Trigonal Zn3AlGa4 from first principles

Zn3AlGa4 was modelled from Zn3Ga5 (R-3m) by replacing 20% of the Ga by Al in an ordered pattern.

Method
We optimised the atoms and lattice with plane-wave r2SCAN in our DFT code, keeping the symmetry. For comparison we relaxed it with the hybrid HSE06 (our DFT code), PBEsol (our DFT code) and the hybrid HISS (our DFT code).

Computing times, on virtual CPUs of a shared AMD EPYC server
Method | k-points | One run
r2SCAN (our DFT code) | 8×8×8 | 49 s on 1 CPU
PBEsol (our DFT code) | 8×8×8 | 34 s on 1 CPU
r2SCAN+D3(BJ) (GPAW) | 8×8×8 | not given
HISS (our DFT code) | 7×7×7 | 48 s on 6 CPUs
HSE06 (our DFT code) | 7×7×7 | 45 s on 6 CPUs
One run is the wall time to compute the 8-atom cell from scratch, at fixed geometry with those k-points, plus any analysis of its bands, orbitals and charges, which differs between methods.

r2SCAN: This metal's shear constants change too much with the k-mesh or smearing to give. HSE06 tends to make a metal's bands too wide and its moments too large, so a GGA is often nearer to measurement. HISS tends to make a metal's bands too wide and its moments too large, so a GGA is often nearer to measurement. HISS is a doubly range-separated hybrid on PBE, with exact exchange only at middle range. The density of states is a broadened average over interpolated bands, and can be 20% or more from the value at the Fermi level itself. A review of the runs doubts the bulk modulus from r2SCAN (our DFT code), as the k-mesh, or the interpolation on it, may be too coarse.

Structure
The crystal is trigonal (R-3m). Its primitive cell in fractional coordinates:
a, b, c = 5.412, 5.412, 5.412 Å; α, β, γ = 67.41°, 67.41°, 67.41°
Zn 0 0 0.5
Zn 0.5 0 0
Zn 0 0.5 0
Al 0 0 0
Ga 0.5 0.5 0.5
Ga 0.5 0.5 0
Ga 0 0.5 0.5
Ga 0.5 0 0.5

Properties
Property | r2SCAN | HSE06 | PBEsol | HISS
Formation energy (eV/atom) | 0.102 | 0.067 | 0.047 | n/a
Volume per atom (Å³) | 16.23 | 17.20 | 16.12 | 16.83
Bulk modulus (GPa) | 61 | 62 | n/a | 67
Density of states within 0.4 eV of E_F (states/eV per atom) | 0.32 | 0.29 | 0.35 | 0.27

It has no band gap in r2SCAN, and the states at the Fermi level are mainly Ga p and Ga s. It has none in HISS or HSE06 either. The machine-learned potential MACE-MPA-0 has no result, as it relaxes the crystal to another structure.

Stability
At 0 K, PBEsol finds a vibration that is very soft or unstable. In r2SCAN it is unstable against its elements.